Relaxed structures: PdSe2

The crystal structure of PdSe2 was changed from Pnnm to Fd-3m, C2/m or octahedral (1T). The composition was held, and the atoms and the lattice relaxed within each structure's symmetry.

PdSe2 (Pnnm), relaxed in r2SCAN+D3(BJ):
{"group": "Pnnm", "cell": {"a": 5.084, "b": 6.141, "c": 3.929}, "sites": [["Pd", "2a", 0, 0, 0], ["Se", "4g", 0.1905, 0.3858, 0]]}

PdSe2 (Pnnm), relaxed in rVV10:
{"group": "Pnnm", "cell": {"a": 5.168, "b": 6.336, "c": 3.994}, "sites": [["Pd", "2a", 0, 0, 0], ["Se", "4g", 0.194, 0.3846, 0]]}

PdSe2 (Pnnm), relaxed in HSE06+D3(BJ):
{"group": "Pnnm", "cell": {"a": 5.04, "b": 5.928, "c": 3.96}, "sites": [["Pd", "2a", 0, 0, 0], ["Se", "4g", 0.1905, 0.3857, 0]]}

PdSe2 (Fd-3m), relaxed in r2SCAN+D3(BJ):
{"group": "Fd-3m", "origin": 2, "cell": {"a": 10.296}, "sites": [["Pd", "16c", 0, 0, 0], ["Se", "32e", 0.0073, 0.0073, 0.2427]]}

PdSe2 (Fd-3m), relaxed in rVV10:
{"group": "Fd-3m", "origin": 2, "cell": {"a": 10.467}, "sites": [["Pd", "16c", 0, 0, 0], ["Se", "32e", 0.0061, 0.0061, 0.2439]]}

PdSe2 (Fd-3m), relaxed in HSE06+D3(BJ):
{"group": "Fd-3m", "origin": 2, "cell": {"a": 10.115}, "sites": [["Pd", "16c", 0, 0, 0], ["Se", "32e", 0.0056, 0.0056, 0.2444]]}

PdSe2 (P-3m1), started as C2/m, relaxed in r2SCAN+D3(BJ):
{"group": "P-3m1", "cell": {"a": 3.746, "c": 4.875}, "sites": [["Pd", "1a", 0, 0, 0], ["Se", "2d", "1/3", "2/3", 0.7343]]}

PdSe2 (P-3m1), started as C2/m, relaxed in HSE06+D3(BJ):
{"group": "P-3m1", "cell": {"a": 3.718, "c": 4.647}, "sites": [["Pd", "1a", 0, 0, 0], ["Se", "2d", "1/3", "2/3", 0.2721]]}
